Relaxed structures: InSe

In InSe, one Se atom in 16 was replaced by Nb or Ta. All runs used one cell of 32 atoms, in which the atoms and the lattice relaxed.

Nb substituting for Se in InSe (P63/mmc), 1 in 16, spin-polarized, relaxed in r2SCAN+rVV10:
{"group": "P3m1", "cell": {"a": 8.043, "c": 16.299}, "sites": [["In", "1a", 0, 0, 0.1526], ["In", "1a", 0, 0, 0.3221], ["In", "1c", "2/3", "1/3", 0.6643], ["In", "1c", "2/3", "1/3", 0.833], ["In", "3d", 0.0025, 0.5012, 0.1759], ["In", "3d", 0.1423, 0.2847, 0.6556], ["In", "3d", 0.1628, 0.3256, 0.8273], ["In", "3d", 0.5028, 0.0055, 0.3487], ["Nb", "1a", 0, 0, 0.5234], ["Se", "1a", 0, 0, 0.9138], ["Se", "1c", "2/3", "1/3", 0.1004], ["Se", "1c", "2/3", "1/3", 0.4265], ["Se", "3d", 0.003, 0.5015, 0.5925], ["Se", "3d", 0.004, 0.502, 0.9064], ["Se", "3d", 0.1542, 0.3085, 0.4218], ["Se", "3d", 0.1731, 0.3463, 0.0931]]}

Nb substituting for Se in InSe (P63/mmc), 1 in 16, spin-polarized, relaxed in rVV10:
{"group": "P3m1", "cell": {"a": 8.274, "c": 16.299}, "sites": [["In", "1a", 0, 0, 0.1394], ["In", "1a", 0, 0, 0.3157], ["In", "1c", "2/3", "1/3", 0.6637], ["In", "1c", "2/3", "1/3", 0.8356], ["In", "3d", 0.0008, 0.5004, 0.1743], ["In", "3d", 0.1416, 0.2832, 0.6547], ["In", "3d", 0.1632, 0.3264, 0.83], ["In", "3d", 0.5028, 0.0055, 0.3514], ["Nb", "1a", 0, 0, 0.5199], ["Se", "1a", 0, 0, 0.9175], ["Se", "1c", "2/3", "1/3", 0.0969], ["Se", "1c", "2/3", "1/3", 0.4292], ["Se", "3d", 0.0031, 0.5016, 0.9099], ["Se", "3d", 0.0043, 0.5021, 0.5934], ["Se", "3d", 0.1509, 0.3018, 0.4242], ["Se", "3d", 0.1757, 0.3514, 0.0894]]}

Ta substituting for Se in InSe (P63/mmc), 1 in 16, spin-polarized, relaxed in r2SCAN+rVV10:
{"group": "P3m1", "cell": {"a": 8.129, "c": 16.072}, "sites": [["In", "1a", 0, 0, 0.0796], ["In", "1a", 0, 0, 0.297], ["In", "1c", "2/3", "1/3", 0.6646], ["In", "1c", "2/3", "1/3", 0.835], ["In", "3d", 0.1402, 0.2804, 0.6516], ["In", "3d", 0.1686, 0.3371, 0.8258], ["In", "3d", 0.5024, 0.0047, 0.1853], ["In", "3d", 0.5024, 0.0048, 0.3606], ["Se", "1a", 0, 0, 0.9115], ["Se", "1c", "2/3", "1/3", 0.1048], ["Se", "1c", "2/3", "1/3", 0.4349], ["Se", "3d", 0.004, 0.502, 0.9086], ["Se", "3d", 0.0045, 0.5022, 0.5967], ["Se", "3d", 0.1481, 0.2962, 0.4241], ["Se", "3d", 0.1833, 0.3665, 0.0986], ["Ta", "1a", 0, 0, 0.5185]]}

Ta substituting for Se in InSe (P63/mmc), 1 in 16, spin-polarized, relaxed in rVV10:
{"group": "P3m1", "cell": {"a": 8.343, "c": 16.212}, "sites": [["In", "1a", 0, 0, 0.0763], ["In", "1a", 0, 0, 0.2923], ["In", "1c", "2/3", "1/3", 0.6654], ["In", "1c", "2/3", "1/3", 0.8379], ["In", "3d", 0.1412, 0.2825, 0.6508], ["In", "3d", 0.171, 0.342, 0.8269], ["In", "3d", 0.5021, 0.0043, 0.1842], ["In", "3d", 0.5026, 0.0053, 0.3624], ["Se", "1a", 0, 0, 0.908], ["Se", "1c", "2/3", "1/3", 0.1036], ["Se", "1c", "2/3", "1/3", 0.437], ["Se", "3d", 0.0032, 0.5016, 0.912], ["Se", "3d", 0.0033, 0.5016, 0.596], ["Se", "3d", 0.1457, 0.2913, 0.4246], ["Se", "3d", 0.1831, 0.3662, 0.0971], ["Ta", "1a", 0, 0, 0.5173]]}
